Relaxed structures: Ni6In2SnSb

In Ni6In2SnSb, every Ni atom was replaced by Cu or Au. Each began in the structure of Ni6In2SnSb, and the atoms and the lattice relaxed within its symmetry.

Ni6In2SnSb (Pmm2), relaxed in PBEsol (GPAW):
{"group": "Pmm2", "cell": {"a": 4.134, "b": 5.109, "c": 7.171}, "sites": [["In", "1a", 0, 0, 0.4955], ["In", "1c", 0.5, 0, 0.0039], ["Ni", "1b", 0, 0.5, 0.503], ["Ni", "1d", 0.5, 0.5, 0.9979], ["Ni", "2g", 0, 0.2553, 0.1641], ["Ni", "2h", 0.5, 0.2529, 0.669], ["Sb", "1b", 0, 0.5, 0.8336], ["Sn", "1d", 0.5, 0.5, 0.3333]]}

Cu6In2SnSb (Pmm2), relaxed in PBEsol (GPAW):
{"group": "Pmm2", "cell": {"a": 4.325, "b": 5.197, "c": 7.479}, "sites": [["Cu", "1b", 0, 0.5, 0.4988], ["Cu", "1d", 0.5, 0.5, 0.0009], ["Cu", "2g", 0, 0.246, 0.1684], ["Cu", "2h", 0.5, 0.2442, 0.6649], ["In", "1a", 0, 0, 0.4995], ["In", "1c", 0.5, 0, 0.0008], ["Sb", "1b", 0, 0.5, 0.8331], ["Sn", "1d", 0.5, 0.5, 0.3336]]}

Au6In2SnSb (Pmm2), unstable to distortion according to a learned potential, relaxed in r2SCAN (VASP):
{"group": "Pmm2", "cell": {"a": 4.444, "b": 5.654, "c": 8.854}, "sites": [["Au", "1b", 0, 0.5, 0.4918], ["Au", "1d", 0.5, 0.5, 0.0015], ["Au", "2g", 0, 0.2386, 0.1796], ["Au", "2h", 0.5, 0.2384, 0.6722], ["In", "1a", 0, 0, 0.5095], ["In", "1c", 0.5, 0, 0.0104], ["Sb", "1b", 0, 0.5, 0.8054], ["Sn", "1d", 0.5, 0.5, 0.3111]]}

Au6In2SnSb (Pmm2), unstable to distortion according to a learned potential, relaxed in PBEsol (GPAW):
{"group": "Pmm2", "cell": {"a": 4.533, "b": 5.618, "c": 8.442}, "sites": [["Au", "1b", 0, 0.5, 0.5007], ["Au", "1d", 0.5, 0.5, 0.0081], ["Au", "2g", 0, 0.2407, 0.1741], ["Au", "2h", 0.5, 0.2409, 0.6663], ["In", "1a", 0, 0, 0.4979], ["In", "1c", 0.5, 0, 0.9932], ["Sb", "1b", 0, 0.5, 0.8253], ["Sn", "1d", 0.5, 0.5, 0.3272]]}

Cu6In2SnSb (Pmm2), held on the lattice of Ni6In2SnSb, relaxed in r2SCAN (VASP):
{"group": "Pmm2", "cell": {"a": 4.154, "b": 5.147, "c": 7.208}, "sites": [["Cu", "1b", 0, 0.5, 0.5004], ["Cu", "1d", 0.5, 0.5, 0.001], ["Cu", "2g", 0, 0.2447, 0.1673], ["Cu", "2h", 0.5, 0.2424, 0.6656], ["In", "1a", 0, 0, 0.4975], ["In", "1c", 0.5, 0, 0.0017], ["Sb", "1b", 0, 0.5, 0.8332], ["Sn", "1d", 0.5, 0.5, 0.3337]]}

Cu6In2SnSb (Pmm2), held on the lattice of Ni6In2SnSb, relaxed in PBEsol (GPAW):
{"group": "Pmm2", "cell": {"a": 4.134, "b": 5.109, "c": 7.171}, "sites": [["Cu", "1b", 0, 0.5, 0.4998], ["Cu", "1d", 0.5, 0.5, 0.0008], ["Cu", "2g", 0, 0.2449, 0.1676], ["Cu", "2h", 0.5, 0.2429, 0.6656], ["In", "1a", 0, 0, 0.4983], ["In", "1c", 0.5, 0, 0.0015], ["Sb", "1b", 0, 0.5, 0.8329], ["Sn", "1d", 0.5, 0.5, 0.3335]]}
